Crystal record: BaSr2Al2MoO9 (P-3m1)

This crystal was derived from Sr3Al2MoO9 (P-3m1) by replacing 33.3% of the Sr by Ba in an ordered pattern.

How was it computed?
The geometry is from r2SCAN (our DFT code, 500 eV cutoff) under symmetry constraints. Single-point runs followed with the hybrid HSE06 (our DFT code).

Computing times, on virtual CPUs of a shared AMD EPYC server
Method | k-points | One run
r2SCAN (our DFT code) | 6×6×4 | 33 s on 1 CPU
rMS-RPBEl (VASP) | 6×6×4 | not given
r2SCAN+D3(BJ)-ATM (our DFT code) | 6×6×4 | 27 s on 1 CPU
M08-HX (VASP) | 3×3×2 | not given
HSE06 (our DFT code) | 3×3×2 | 50 s on 1 CPU
One run is the wall time to compute the 15-atom cell from scratch, at fixed geometry with those k-points, plus any analysis of its bands, orbitals and charges, which differs between methods.

A static permittivity above about 25 can be sensitive to the pseudopotential for Ba. Programs then differ by 10 to 40%, and two that agree can share an error.

Where are the atoms?
The crystal is trigonal (P-3m1). Its primitive cell in POSCAR format:
BaSr2Al2MoO9
1.0
5.4724 0 0
-2.7362 4.7393 0
0 0 6.7444
O Al Ba Sr Mo
9 2 1 2 1
Direct
0.5 0 0
0 0.5 0
0.5 0.5 0
0.1675 0.8325 0.6614
0.8325 0.1675 0.3386
0.1675 0.335 0.6614
0.8325 0.665 0.3386
0.665 0.8325 0.6614
0.335 0.1675 0.3386
0.3333 0.6667 0.8532
0.6667 0.3333 0.1468
0 0 0
0.3333 0.6667 0.3192
0.6667 0.3333 0.6808
0 0 0.5

What does the calculation predict?
Method | Band gap (eV) | Formation energy (eV/atom) | Volume per atom (Å³) | Mean static permittivity
r2SCAN | 1.72 | −3.028 | 11.66 | 29.1
HSE06 | 2.67 | n/a | n/a | n/a

In r2SCAN the gap is nearly direct; the valence edge is mainly O p; the conduction edge is mainly Mo d and O p. M08-HX typically makes a semiconductor's gap 2.1 eV too wide. The hybrid M08-HX in the program VASP disagrees on the band gap, giving 5.57 eV.

What is known of its stability?
At 0 K, r2SCAN finds no imaginary vibration at the zone centre. Its r2SCAN energy of mixing from Sr3Al2MoO9 and Ba3Al2MoO9 in the P-3m1 structure is +10 meV/atom.